Relaxed structures: Ba2Bi2O2Se3

In Ba2Bi2O2Se3, every Se atom was replaced by S or Te. Each began in the structure of Ba2Bi2O2Se3, and the atoms and the lattice relaxed within its symmetry.

Ba2Bi2O2S3 (C2/m), relaxed in PBEsol:
{"group": "C2/m", "cell": {"a": 13.531, "b": 4.041, "c": 9.63, "beta": 124.93}, "sites": [["Ba", "4i", 0.092, 0, 0.3903], ["Bi", "4i", 0.1853, 0.5, 0.1277], ["O", "4i", 0.1859, 0.5, 0.3447], ["S", "2a", 0, 0, 0], ["S", "4i", 0.1416, 0.5, 0.7329]]}

Ba2Bi2O2Te3 (C2/m), held on the lattice of Ba2Bi2O2Se3, relaxed in r2SCAN:
{"group": "C2/m", "cell": {"a": 14.043, "b": 4.201, "c": 9.921, "beta": 124.01}, "sites": [["Ba", "4i", 0.1082, 0, 0.4037], ["Bi", "4i", 0.1878, 0.5, 0.1324], ["O", "4i", 0.1874, 0.5, 0.3449], ["Te", "2a", 0, 0, 0], ["Te", "4i", 0.1272, 0.5, 0.7307]]}

Ba2Bi2O2Te3 (C2/m), held on the lattice of Ba2Bi2O2Se3, relaxed in PBEsol:
{"group": "C2/m", "cell": {"a": 13.875, "b": 4.156, "c": 9.7, "beta": 123.75}, "sites": [["Ba", "4i", 0.109, 0, 0.4059], ["Bi", "4i", 0.1874, 0.5, 0.1275], ["O", "4i", 0.1863, 0.5, 0.3464], ["Te", "2a", 0, 0, 0], ["Te", "4i", 0.1253, 0.5, 0.7313]]}
